Monoclinic NbPtS4 from first principles

NbPtS4 was modelled from HfPtTe4 (P2/m; itself made from PtSe2 by substitution) by replacing Te by S, then replacing Hf by Nb.

PBE+D3(BJ): plane-wave DFT, gave the structure

Computing times, on virtual CPUs of a shared Intel Xeon (Granite Rapids) server
Method | k-points | One run
PBE+D3(BJ) | 7×11×7 | 72 s on 1 CPU
One run is the wall time to compute the 6-atom cell from scratch, at fixed geometry with those k-points, plus any analysis of its bands, orbitals and charges, which differs between methods.

A machine-learned potential finds that this structure, once disturbed, distorts and gains at least 57 meV per atom. The density of states is a broadened average over interpolated bands, and can be 20% or more from the value at the Fermi level itself. The formation energy's elemental references include the S8 molecule.

Property | PBE+D3(BJ)
Formation energy (eV/atom) | −0.650
Volume per atom (Å³) | 18.86
Density of states at E_F (states/eV per atom) | 0.67

It has no band gap in PBE+D3(BJ).

Monoclinic, P2/m (No. 10), with a = 5.427 Å, b = 3.498 Å, c = 5.962 Å, β = 90.8°
S 2n (0.251, 1/2, 0.663), 2m (0.266, 0, 0.175)
Nb 1b (0, 1/2, 0)
Pt 1c (0, 0, 1/2)